Relaxed structures: HgGeSb2

Films of HgGeSb2 with (11-20) faces were cut to different thicknesses. Each has the bulk's composition, and bare surfaces. Indices refer to the conventional cell of the ordered crystal (R3m). The in-plane lattice was held at the bulk's, and all atoms relaxed.

HgGeSb2 (R3m), relaxed in PBEsol (Quantum ESPRESSO):
{"group": "R3m", "cell": {"a": 4.492, "c": 21.743}, "sites": [["Ge", "3a", 0, 0, 0.6208], ["Hg", "3a", 0, 0, 0.1295], ["Sb", "3a", 0, 0, 0.4999], ["Sb", "3a", 0, 0, 0.9997]]}

HgGeSb2 (R3m), relaxed in LDA (CP2K):
{"group": "R3m", "cell": {"a": 4.456, "c": 21.571}, "sites": [["Ge", "3a", 0, 0, 0.3793], ["Hg", "3a", 0, 0, 0.8707], ["Sb", "3a", 0, 0, 0.0003], ["Sb", "3a", 0, 0, 0.4997]]}

The (11-20) surface of HgGeSb2 (R3m), 4.5 Å film, relaxed in PBEsol (Quantum ESPRESSO):
8
Lattice="7.6986 -0.0006 0 -2.6206 7.3261 0 0 0 15.2452" pbc="T T F"
Sb 1.411 7.18 5.919
Sb -1.172 3.472 6.654
Ge 6.043 0.925 7.161
Hg 1.294 4.906 7.435
Hg 2.605 1.243 7.81
Ge 4.733 4.588 8.084
Sb -2.482 7.135 8.591
Sb 2.721 3.516 9.326

The (11-20) surface of HgGeSb2 (R3m), 4.5 Å film, relaxed in LDA (CP2K):
8
Lattice="7.6382 -0.0002 0 -2.5997 7.2675 0 0 0 15.2452" pbc="T T F"
Sb 1.42 7.131 5.944
Sb -1.161 3.442 6.64
Ge 6.004 0.923 7.184
Hg 1.255 4.855 7.432
Hg 2.555 1.221 7.813
Ge 4.704 4.557 8.061
Sb -2.461 7.076 8.606
Sb 2.72 3.498 9.301

The (11-20) surface of HgGeSb2 (R3m), 6.7 Å film, relaxed in PBEsol (Quantum ESPRESSO):
12
Lattice="7.6986 -0.0006 0 -2.6206 7.3261 0 0 0 17.4903" pbc="T T F"
Sb 3.858 0.228 6.094
Sb -1.21 3.507 6.697
Hg 1.337 5.003 6.982
Ge 5.925 1.059 7.476
Hg 2.924 0.471 8.745
Sb 2.603 3.325 8.745
Ge 5.059 4.364 8.745
Sb -2.435 7.042 8.745
Ge 5.925 1.059 10.014
Hg 1.337 5.003 10.508
Sb -1.21 3.507 10.794
Sb 3.858 0.228 11.396

The (11-20) surface of HgGeSb2 (R3m), 6.7 Å film, relaxed in LDA (CP2K):
12
Lattice="7.6382 -0.0002 0 -2.5997 7.2675 0 0 0 17.4903" pbc="T T F"
Sb 3.92 0.166 6.15
Sb 6.279 3.477 6.542
Hg 1.078 4.843 6.991
Ge 5.971 1.042 7.475
Hg 2.986 0.644 8.745
Sb 2.686 3.44 8.745
Ge 5.154 4.354 8.745
Sb -2.292 7.024 8.745
Ge 5.971 1.042 10.015
Hg 1.078 4.843 10.499
Sb 6.279 3.477 10.948
Sb 3.92 0.166 11.34

The (11-20) surface of HgGeSb2 (R3m), 9.0 Å film, relaxed in PBEsol (Quantum ESPRESSO):
16
Lattice="7.6986 -0.0006 0 -2.6206 7.3261 0 0 0 19.7355" pbc="T T F"
Sb 3.992 0.12 5.9
Sb 6.27 3.558 6.632
Hg 1.027 4.948 7.008
Ge 6.069 0.976 7.15
Hg 2.995 0.834 8.438
Sb 2.547 3.556 8.843
Ge 5.033 4.442 8.842
Sb -2.461 7.205 8.786
Ge 6.343 0.779 10.894
Sb -1.151 3.542 10.95
Sb 1.237 7.219 10.893
Hg 1.684 4.498 11.297
Ge 4.759 4.639 12.585
Hg 2.337 1.285 12.728
Sb 4.96 7.221 13.103
Sb 2.681 3.783 13.836

The (11-20) surface of HgGeSb2 (R3m), 9.0 Å film, relaxed in LDA (CP2K):
16
Lattice="7.6382 -0.0002 0 -2.5997 7.2675 0 0 0 19.7355" pbc="T T F"
Sb 3.956 0.115 5.934
Sb 6.223 3.543 6.64
Hg 1.027 4.901 7.05
Ge 6.007 0.986 7.17
Hg 2.95 0.803 8.463
Sb 2.554 3.517 8.849
Ge 5.009 4.412 8.837
Sb -2.453 7.16 8.784
Ge 6.309 0.778 10.898
Sb 1.254 7.151 10.887
Sb -1.153 3.526 10.951
Hg 1.65 4.436 11.273
Ge 4.707 4.619 12.566
Hg 2.327 1.267 12.685
Sb 4.923 7.177 13.096
Sb 2.656 3.748 13.802
